Relaxed structures: C14H8CuN6O2

In C14H8CuN6O2 at 3 GPa, every N atom was replaced by P or As. Each began in the structure of C14H8CuN6O2, and the atoms and the lattice relaxed at 3 GPa within its symmetry.

C14H8CuN6O2 (P-1), at 3 GPa, spin-polarized, relaxed in r2SCAN+D3(BJ):
{"group": "P-1", "cell": {"a": 4.015, "b": 6.501, "c": 10.978, "alpha": 88.1, "beta": 88.47, "gamma": 75.67}, "sites": [["C", "2i", 0.013, 0.2591, 0.8538], ["C", "2i", 0.065, 0.3582, 0.7434], ["C", "2i", 0.1393, 0.9095, 0.1473], ["C", "2i", 0.1655, 0.8721, 0.3636], ["C", "2i", 0.2249, 0.978, 0.2574], ["C", "2i", 0.2321, 0.5312, 0.7325], ["C", "2i", 0.3623, 0.615, 0.8322], ["Cu", "1g", 0, 0.5, 0.5], ["H", "2i", 0.0889, 0.3162, 0.9375], ["H", "2i", 0.1978, 0.9854, 0.0633], ["H", "2i", 0.2426, 0.9142, 0.451], ["H", "2i", 0.3454, 0.1078, 0.2628], ["N", "2i", 0.0277, 0.7053, 0.3636], ["N", "2i", 0.2806, 0.6007, 0.62], ["N", "2i", 0.4689, 0.6945, 0.9101], ["O", "2i", 0.4752, 0.7244, 0.5988]]}

C14H8CuN6O2 (P-1), at 3 GPa, spin-polarized, relaxed in rVV10:
{"group": "P-1", "cell": {"a": 4.086, "b": 6.486, "c": 11.04, "alpha": 88.55, "beta": 88.54, "gamma": 75.43}, "sites": [["C", "2i", 0.0197, 0.2596, 0.8551], ["C", "2i", 0.0702, 0.3593, 0.745], ["C", "2i", 0.135, 0.9083, 0.146], ["C", "2i", 0.165, 0.8711, 0.3623], ["C", "2i", 0.2245, 0.9763, 0.2561], ["C", "2i", 0.2349, 0.5336, 0.7344], ["C", "2i", 0.3664, 0.6169, 0.8342], ["Cu", "1g", 0, 0.5, 0.5], ["H", "2i", 0.099, 0.3155, 0.939], ["H", "2i", 0.1933, 0.9836, 0.0621], ["H", "2i", 0.2444, 0.9124, 0.4498], ["H", "2i", 0.347, 0.1055, 0.2616], ["N", "2i", 0.0255, 0.7044, 0.362], ["N", "2i", 0.2771, 0.6059, 0.622], ["N", "2i", 0.4757, 0.6964, 0.912], ["O", "2i", 0.4647, 0.7347, 0.601]]}

C14H8CuP6O2 (P-1), at 3 GPa, relaxed in r2SCAN+D3(BJ):
{"group": "P-1", "cell": {"a": 4.041, "b": 6.994, "c": 12.784, "alpha": 100.89, "beta": 91.81, "gamma": 104.15}, "sites": [["C", "2i", 0.0115, 0.3487, 0.2443], ["C", "2i", 0.0361, 0.2111, 0.1519], ["C", "2i", 0.1641, 0.4987, 0.754], ["C", "2i", 0.1948, 0.0579, 0.15], ["C", "2i", 0.2507, 0.4304, 0.8394], ["C", "2i", 0.3091, 0.002, 0.243], ["C", "2i", 0.3184, 0.1063, 0.3448], ["Cu", "1g", 0, 0.5, 0.5], ["H", "2i", 0.0842, 0.7717, 0.9215], ["H", "2i", 0.2223, 0.9689, 0.0734], ["H", "2i", 0.397, 0.8659, 0.2335], ["H", "2i", 0.4039, 0.053, 0.4122], ["O", "2i", 0.4199, 0.2217, 0.6076], ["P", "2i", 0.2142, 0.337, 0.3658], ["P", "2i", 0.3018, 0.4106, 0.623], ["P", "2i", 0.3385, 0.3494, 0.9429]]}

C14H8CuAs6O2 (P-1), at 3 GPa, relaxed in r2SCAN+D3(BJ):
{"group": "P-1", "cell": {"a": 4.022, "b": 7.602, "c": 12.354, "alpha": 83.95, "beta": 87.49, "gamma": 74.93}, "sites": [["As", "2i", 0.0725, 0.6007, 0.0676], ["As", "2i", 0.14, 0.9463, 0.615], ["As", "2i", 0.1543, 0.3246, 0.3993], ["C", "2i", 0.1358, 0.9818, 0.1401], ["C", "2i", 0.1604, 0.8811, 0.8486], ["C", "2i", 0.2281, 0.8756, 0.3335], ["C", "2i", 0.2327, 0.4346, 0.1711], ["C", "2i", 0.313, 0.8626, 0.2265], ["C", "2i", 0.3193, 0.8278, 0.7505], ["C", "2i", 0.3722, 0.3151, 0.2529], ["Cu", "1h", 0.5, 0.5, 0.5], ["H", "2i", 0.2398, 0.9629, 0.0586], ["H", "2i", 0.2854, 0.8057, 0.9217], ["H", "2i", 0.3836, 0.7801, 0.3941], ["H", "2i", 0.4645, 0.2457, 0.7933], ["O", "2i", 0.2103, 0.4965, 0.6188]]}

C14H8CuAs6O2 (P-1), at 3 GPa, relaxed in rVV10:
{"group": "P-1", "cell": {"a": 4.093, "b": 7.679, "c": 12.444, "alpha": 83.89, "beta": 86.6, "gamma": 74.95}, "sites": [["As", "2i", 0.0732, 0.5999, 0.0707], ["As", "2i", 0.1458, 0.9582, 0.6174], ["As", "2i", 0.1551, 0.318, 0.3994], ["C", "2i", 0.1447, 0.9823, 0.1358], ["C", "2i", 0.1499, 0.8824, 0.8515], ["C", "2i", 0.2273, 0.868, 0.3279], ["C", "2i", 0.2421, 0.4295, 0.1711], ["C", "2i", 0.3147, 0.8332, 0.7531], ["C", "2i", 0.3174, 0.8611, 0.2206], ["C", "2i", 0.3811, 0.309, 0.2512], ["Cu", "1h", 0.5, 0.5, 0.5], ["H", "2i", 0.2516, 0.9668, 0.0539], ["H", "2i", 0.2684, 0.8048, 0.924], ["H", "2i", 0.3779, 0.7697, 0.3871], ["H", "2i", 0.459, 0.2443, 0.8008], ["O", "2i", 0.2084, 0.5, 0.6202]]}
